Relaxed structures: Ta5Nb3

Films of Ta5Nb3 with (110) faces were cut to different thicknesses. Each has the bulk's composition, and bare surfaces. The in-plane lattice was held at the bulk's, and all atoms relaxed.

The (110) surface of Ta5Nb3 (P4/mmm), 4.6 Å film, relaxed in r2SCAN:
16
Lattice="13.2247 0 0 0 4.6724 0 0 0 15.3197" pbc="T T F"
Nb 1.703 0 6.489
Nb 11.522 0 6.489
Nb 6.612 2.336 6.468
Ta 3.252 2.336 6.622
Ta 9.973 2.336 6.622
Ta 4.995 0 6.687
Ta 8.229 0 6.687
Ta 0 2.336 6.733
Ta 0 0 8.587
Ta 4.995 2.336 8.633
Ta 8.229 2.336 8.633
Ta 3.252 0 8.697
Ta 9.973 0 8.697
Nb 1.703 2.336 8.831
Nb 11.522 2.336 8.831
Nb 6.612 0 8.852

The (110) surface of Ta5Nb3 (P4/mmm), 4.6 Å film, relaxed in PBEsol:
16
Lattice="13.1017 0 0 0 4.639 0 0 0 15.3197" pbc="T T F"
Nb 1.685 0 6.506
Nb 11.416 0 6.506
Nb 6.551 2.319 6.495
Ta 3.226 2.319 6.62
Ta 9.875 2.319 6.62
Ta 4.947 0 6.675
Ta 8.155 0 6.675
Ta 0 2.319 6.73
Ta 0 0 8.59
Ta 4.947 2.319 8.645
Ta 8.155 2.319 8.645
Ta 3.226 0 8.7
Ta 9.875 0 8.7
Nb 6.551 0 8.825
Nb 1.685 2.319 8.814
Nb 11.416 2.319 8.814

The (110) surface of Ta5Nb3 (P4/mmm), 7.0 Å film, relaxed in r2SCAN:
24
Lattice="13.2247 0 0 0 4.6724 0 0 0 17.6395" pbc="T T F"
Nb 1.678 0 6.487
Nb 11.547 0 6.487
Nb 6.612 2.336 6.472
Ta 4.996 0 6.609
Ta 8.229 0 6.609
Ta 0 2.336 6.624
Ta 3.265 2.336 6.603
Ta 9.96 2.336 6.603
Ta 0 0 8.82
Ta 3.282 0 8.82
Nb 6.612 0 8.82
Ta 9.942 0 8.82
Nb 1.657 2.336 8.82
Ta 4.974 2.336 8.82
Ta 8.251 2.336 8.82
Nb 11.568 2.336 8.82
Ta 4.996 0 11.031
Ta 8.229 0 11.031
Ta 0 2.336 11.015
Ta 3.265 2.336 11.036
Ta 9.96 2.336 11.036
Nb 1.678 0 11.153
Nb 11.547 0 11.153
Nb 6.612 2.336 11.168

The (110) surface of Ta5Nb3 (P4/mmm), 7.0 Å film, relaxed in PBEsol:
24
Lattice="13.1017 0 0 0 4.639 0 0 0 17.6395" pbc="T T F"
Nb 1.66 0 6.513
Nb 11.442 0 6.513
Nb 6.551 2.319 6.499
Ta 4.945 0 6.612
Ta 8.156 0 6.612
Ta 0 2.319 6.624
Ta 3.238 2.319 6.603
Ta 9.863 2.319 6.603
Ta 0 0 8.82
Ta 3.253 0 8.82
Nb 6.551 0 8.82
Ta 9.849 0 8.82
Nb 1.643 2.319 8.82
Ta 4.929 2.319 8.82
Ta 8.172 2.319 8.82
Nb 11.459 2.319 8.82
Ta 4.945 0 11.028
Ta 8.156 0 11.028
Ta 0 2.319 11.015
Ta 3.238 2.319 11.036
Ta 9.863 2.319 11.036
Nb 1.66 0 11.126
Nb 11.442 0 11.126
Nb 6.551 2.319 11.141

The (110) surface of Ta5Nb3 (P4/mmm), 9.3 Å film, relaxed in r2SCAN:
32
Lattice="13.2247 0 0 0 4.6724 0 0 0 19.9592" pbc="T T F"
Nb 1.674 0 6.543
Nb 11.55 0 6.543
Nb 6.612 2.336 6.525
Ta 4.985 0 6.638
Ta 8.239 0 6.638
Ta 3.28 2.336 6.628
Ta 9.945 2.336 6.628
Ta 0 2.336 6.651
Ta 0 0 8.794
Ta 3.288 0 8.813
Nb 6.612 0 8.814
Ta 9.937 0 8.813
Nb 1.652 2.336 8.817
Ta 4.978 2.336 8.807
Ta 8.247 2.336 8.807
Nb 11.573 2.336 8.817
Nb 1.652 0 11.142
Nb 11.573 0 11.142
Ta 3.288 2.336 11.146
Nb 6.612 2.336 11.145
Ta 9.937 2.336 11.146
Ta 4.978 0 11.153
Ta 8.247 0 11.153
Ta 0 2.336 11.166
Ta 0 0 13.308
Ta 3.28 0 13.331
Ta 9.945 0 13.331
Ta 4.985 2.336 13.321
Ta 8.239 2.336 13.321
Nb 6.612 0 13.434
Nb 1.674 2.336 13.416
Nb 11.55 2.336 13.416

The (110) surface of Ta5Nb3 (P4/mmm), 9.3 Å film, relaxed in PBEsol:
32
Lattice="13.1017 0 0 0 4.639 0 0 0 19.9592" pbc="T T F"
Nb 6.551 2.319 6.549
Nb 1.656 0 6.566
Ta 4.937 0 6.646
Ta 8.165 0 6.646
Nb 11.445 0 6.566
Ta 3.248 2.319 6.637
Ta 9.853 2.319 6.637
Ta 0 2.319 6.658
Ta 0 0 8.803
Ta 3.256 0 8.819
Nb 6.551 0 8.82
Ta 9.846 0 8.819
Nb 1.639 2.319 8.823
Ta 4.931 2.319 8.814
Ta 8.17 2.319 8.814
Nb 11.462 2.319 8.823
Nb 1.639 0 11.136
Ta 4.931 0 11.146
Ta 8.17 0 11.146
Nb 11.462 0 11.136
Ta 3.256 2.319 11.14
Nb 6.551 2.319 11.139
Ta 9.846 2.319 11.14
Ta 0 2.319 11.157
Ta 0 0 13.302
Ta 3.248 0 13.323
Ta 9.853 0 13.323
Ta 4.937 2.319 13.314
Ta 8.165 2.319 13.314
Nb 6.551 0 13.41
Nb 1.656 2.319 13.393
Nb 11.445 2.319 13.393

The (110) surface of Ta5Nb3 (P4/mmm), 11.6 Å film, relaxed in r2SCAN:
40
Lattice="13.2247 0 0 0 4.6724 0 0 0 22.279" pbc="T T F"
Nb 1.667 0 6.514
Nb 11.557 0 6.514
Nb 6.612 2.336 6.501
Ta 4.986 0 6.629
Ta 8.239 0 6.629
Ta 0 2.336 6.63
Ta 3.285 2.336 6.615
Ta 9.94 2.336 6.615
Ta 0 0 8.781
Ta 3.28 0 8.803
Nb 6.612 0 8.835
Ta 9.945 0 8.803
Nb 1.659 2.336 8.823
Ta 4.98 2.336 8.801
Ta 8.245 2.336 8.801
Nb 11.566 2.336 8.823
Nb 1.627 0 11.139
Ta 4.95 0 11.139
Ta 8.275 0 11.139
Nb 11.598 0 11.139
Ta 0 2.336 11.139
Ta 3.301 2.336 11.139
Nb 6.612 2.336 11.139
Ta 9.924 2.336 11.139
Nb 6.612 0 13.444
Ta 0 0 13.498
Ta 3.28 0 13.476
Ta 9.945 0 13.476
Nb 1.659 2.336 13.456
Ta 4.98 2.336 13.478
Ta 8.245 2.336 13.478
Nb 11.566 2.336 13.456
Ta 0 2.336 15.649
Ta 4.986 0 15.65
Ta 8.239 0 15.65
Ta 3.285 2.336 15.664
Ta 9.94 2.336 15.664
Nb 1.667 0 15.765
Nb 11.557 0 15.765
Nb 6.612 2.336 15.778

The (110) surface of Ta5Nb3 (P4/mmm), 11.6 Å film, relaxed in PBEsol:
40
Lattice="13.1017 0 0 0 4.639 0 0 0 22.279" pbc="T T F"
Nb 6.551 2.319 6.542
Nb 1.646 0 6.558
Ta 4.934 0 6.643
Ta 8.168 0 6.643
Nb 11.455 0 6.558
Ta 0 2.319 6.645
Ta 3.257 2.319 6.633
Ta 9.845 2.319 6.633
Ta 0 0 8.814
Ta 3.253 0 8.828
Nb 6.551 0 8.845
Ta 9.849 0 8.828
Nb 1.644 2.319 8.839
Ta 4.931 2.319 8.825
Ta 8.17 2.319 8.825
Nb 11.458 2.319 8.839
Nb 1.624 0 11.139
Ta 4.91 0 11.139
Ta 8.191 0 11.139
Nb 11.478 0 11.139
Ta 0 2.319 11.139
Ta 3.269 2.319 11.139
Nb 6.551 2.319 11.139
Ta 9.833 2.319 11.139
Nb 6.551 0 13.434
Nb 1.644 2.319 13.44
Nb 11.458 2.319 13.44
Ta 0 0 13.465
Ta 3.253 0 13.451
Ta 9.849 0 13.451
Ta 4.931 2.319 13.454
Ta 8.17 2.319 13.454
Ta 4.934 0 15.636
Ta 8.168 0 15.636
Ta 0 2.319 15.634
Ta 3.257 2.319 15.646
Ta 9.845 2.319 15.646
Nb 1.646 0 15.721
Nb 11.455 0 15.721
Nb 6.551 2.319 15.737
